Relaxed structures: NbMo3S4Se4

Sheets with different numbers of (100) layers were taken from layered NbMo3S4Se4, stacked as in the bulk. Indices refer to the conventional cell of the ordered crystal (Cm). Each sheet stands free in vacuum, and its atoms and in-plane lattice relaxed.

NbMo3S4Se4 (Cm), relaxed in rVV10 (VASP):
{"group": "Cm", "cell": {"a": 12.736, "b": 3.34, "c": 11.58, "beta": 99.37}, "sites": [["Mo", "2a", 0.0001, 0, 0.0039], ["Mo", "2a", 0.0003, 0.5, 0.2584], ["Mo", "2a", 0.0007, 0, 0.4974], ["Nb", "2a", 0.0005, 0.5, 0.7401], ["S", "2a", 0.1244, 0.5, 0.4412], ["S", "2a", 0.1261, 0, 0.6813], ["S", "2a", 0.3749, 0.5, 0.6365], ["S", "2a", 0.3769, 0, 0.3975], ["Se", "2a", 0.1329, 0.5, 0.9402], ["Se", "2a", 0.1338, 0, 0.1967], ["Se", "2a", 0.3666, 0.5, 0.1487], ["Se", "2a", 0.3668, 0, 0.8921]]}

A sheet of NbMo3S4Se4 (Cm), 1 layer, relaxed in r2SCAN+D3(BJ) (our DFT code):
12
Lattice="11.3973 0 0 0 3.2908 0 0 0 16.3485" pbc="T T F"
Se 9.432 0 6.519
Se 0.933 1.645 6.527
S 3.891 0 6.629
S 6.633 1.645 6.645
Mo 5.738 0 8.176
Mo 11.346 0 8.176
Nb 2.953 1.645 8.176
Mo 8.47 1.645 8.176
S 3.891 0 9.723
S 6.633 1.645 9.707
Se 9.432 0 9.833
Se 0.933 1.645 9.825

A sheet of NbMo3S4Se4 (Cm), 1 layer, relaxed in rVV10 (VASP):
12
Lattice="11.5501 0 0 0 3.335 0 0 0 16.3485" pbc="T T F"
Se 9.559 0 6.482
Se 0.952 1.667 6.49
S 3.939 0 6.608
S 6.718 1.667 6.621
Mo 5.812 0 8.176
Mo 11.502 0 8.176
Nb 2.994 1.667 8.176
Mo 8.579 1.667 8.176
S 3.939 0 9.744
S 6.718 1.667 9.731
Se 9.559 0 9.869
Se 0.952 1.667 9.862

A sheet of NbMo3S4Se4 (Cm), 2 layers, relaxed in r2SCAN+D3(BJ) (our DFT code):
24
Lattice="11.3968 0 0 0 3.2898 0 0 0 22.6307" pbc="T T F"
Se 9.425 0 6.535
Se 0.939 1.645 6.541
S 3.893 0 6.655
S 6.621 1.645 6.678
Mo 5.734 0 8.216
Mo 11.344 0 8.191
Nb 2.955 1.645 8.205
Mo 8.464 1.645 8.198
S 6.634 1.645 9.741
S 3.885 0 9.758
Se 9.433 0 9.839
Se 0.936 1.645 9.826
Se 1.96 0 12.799
Se 10.455 1.645 12.795
S 7.649 0 12.9
S 4.904 1.645 12.879
Nb 3.973 0 14.431
Mo 9.484 0 14.436
Mo 0.972 1.645 14.44
Mo 6.753 1.645 14.424
S 7.644 0 15.959
S 4.912 1.645 15.98
Se 1.959 0 16.09
Se 10.449 1.645 16.095

A sheet of NbMo3S4Se4 (Cm), 2 layers, relaxed in rVV10 (VASP):
24
Lattice="11.5592 0 0 0 3.3365 0 0 0 22.6307" pbc="T T F"
Se 9.563 0 6.462
Se 0.965 1.668 6.467
S 3.952 0 6.6
S 6.716 1.668 6.621
Mo 5.819 0 8.183
Mo 11.514 0 8.152
Nb 3.005 1.668 8.17
Mo 8.584 1.668 8.162
S 3.942 0 9.748
S 6.731 1.668 9.733
Se 9.571 0 9.839
Se 0.96 1.668 9.825
Se 1.99 0 12.799
Se 10.6 1.668 12.796
S 7.75 0 12.908
S 4.966 1.668 12.888
Nb 4.029 0 14.465
Mo 9.609 0 14.473
Mo 0.985 1.668 14.478
Mo 6.842 1.668 14.456
S 7.742 0 16.017
S 4.975 1.668 16.035
Se 1.99 0 16.164
Se 10.592 1.668 16.169
